Hexagonal CuAg2In from first principles

This crystal was built from AuAg2In (P-6m2; itself made from Ag3In by substitution) by replacing Au by Cu.

How was it computed?
We optimised the atoms and lattice with plane-wave PBEsol in our DFT code, keeping the symmetry. For comparison we relaxed it with the machine-learned potential PET-OMat-S.

Computing times, on virtual CPUs of a shared Intel Xeon (Granite Rapids) server
Method | k-points | One run
PBEsol (our DFT code) | 14×14×4 | 34 s on 1 CPU
r2SCAN (our DFT code) | 14×14×4 | 32 s on 1 CPU
PET-OMat-S | n/a | under 1 s on 1 CPU
One run is the wall time to compute the 4-atom cell from scratch, at fixed geometry with those k-points, plus any analysis of its bands, orbitals and charges, which differs between methods.

The plasma energy is the unscreened one, from the bands' slopes on the Fermi surface, which was sampled on a fine grid of its own, and not on the k-mesh. It is not the plasmon's energy, which is shifted by transitions between bands. Among metals that have been measured, Drude fits to optical data mostly come within 10% of such values for simple and noble metals. They are up to about 40% lower for transition metals and their compounds, and lower still for strongly correlated ones. The mean over directions is a root mean square. The product ρλ of resistivity and mean free path follows from the Fermi surface alone, which was sampled on a fine grid of its own, and not on the k-mesh. It assumes one mean free path λ for all electrons, and gives neither ρ nor λ by itself. The smaller it is, the less resistivity a thin film's or wire's surfaces add. As a guide to real films it is rough: among metals that have been measured, fits to resistivity against thickness match it for some, and are larger for most, at times tenfold. The mean over directions is a harmonic one.

Where are the atoms?
data_CuAg2In
_symmetry_space_group_name_H-M 'P-6m2'
_symmetry_Int_Tables_number 187
_cell_length_a 2.941
_cell_length_b 2.941
_cell_length_c 9.05
_cell_angle_alpha 90
_cell_angle_beta 90
_cell_angle_gamma 120
loop_
_atom_site_label
_atom_site_fract_x
_atom_site_fract_y
_atom_site_fract_z
Ag1 0 0 0.2725
In1 0.6667 0.3333 0
Cu1 0.6667 0.3333 0.5

What does the calculation predict?
Formation energy (eV/atom): PBEsol gives 0.124, PET-OMat-S gives 0.121
Volume per atom (Å³): PBEsol gives 16.95, PET-OMat-S gives 18.06
Drude plasma energy (mean over directions), in eV: PBEsol gives 7.30
Resistivity times mean free path, ρλ (mean over directions), in 10⁻¹⁶ Ω m²: PBEsol gives 11.0

It has no band gap in PBEsol.

What is known of its stability?
At 0 K, PBEsol finds an imaginary vibration in a supercell of 72 atoms, which may only come from too few k-points, though PBEsol in the program VASP finds no imaginary vibration at the zone centre. In PBEsol it is unstable against its elements.